Computed properties of Cr2CN (P4/mmm)

Cr2CN was derived from Ti2CN (P4/mmm; itself made from TiN by substitution) by replacing Ti by Cr.

Method
Structure relaxed by PBEsol in the program VASP. Relaxed separately: the machine-learned potential PET-OMat-S and r2SCAN (VASP).

Computing times, on virtual CPUs of a shared server
Method | k-points | One run
PBEsol (VASP) | 13×13×9 | 1.8 min on 1 CPU
r2SCAN (VASP) | 13×13×9 | 5.1 min on 4 CPUs
PET-OMat-S | n/a | under 1 s on 1 CPU
One run is the wall time to compute the 4-atom cell from scratch, at fixed geometry with those k-points, plus any analysis of its bands, orbitals and charges, which differs between methods.

The density of states is a broadened average over interpolated bands, and can be 20% or more from the value at the Fermi level itself. PBEsol: This metal's phonons change too much with the k-mesh or smearing to give. The formation energy's elemental references include diamond-cubic C. Bulk Cr2CN was computed with parallel spins. At its relaxed geometry under PBEsol, the lower of two antiparallel starts ends about 25 meV per magnetic atom lower, so the moment, gap and stability given are not the ground state's.

Properties
Property | PBEsol | PET-OMat-S | r2SCAN
Formation energy (eV/atom) | −0.215 | −0.133 | n/a
Spin moment per atom (μB) | 0.70 | n/a | 1.18
Volume per atom (Å³) | 8.29 | 8.70 | n/a
Bulk modulus (GPa) | 292 | 215 | n/a
Density of states at E_F (states/eV per atom) | 0.76 | n/a | 0.39
Shear modulus (GPa) | 139 | 115 | n/a

It has no band gap in PBEsol, and the states at the Fermi level are mainly Cr d. In Quantum ESPRESSO, PBEsol gives a spin moment per atom of 0.78 μB and a density of states at E_F of 0.69 states/eV per atom. Local-orbital LDA in the program SIESTA disagrees on the formation energy, giving −0.422 eV/atom.

Stability
At 0 K, PBEsol finds no imaginary vibration at the zone centre, though PET-OMat-S finds a vibration that is very soft or unstable.

Structure
The crystal is tetragonal (P4/mmm). Its primitive cell in fractional coordinates:
a, b, c = 2.858, 2.858, 4.06 Å; α, β, γ = 90°, 90°, 90°
C 0 0 0.5
N 0.5 0.5 0
Cr 0 0 0
Cr 0.5 0.5 0.5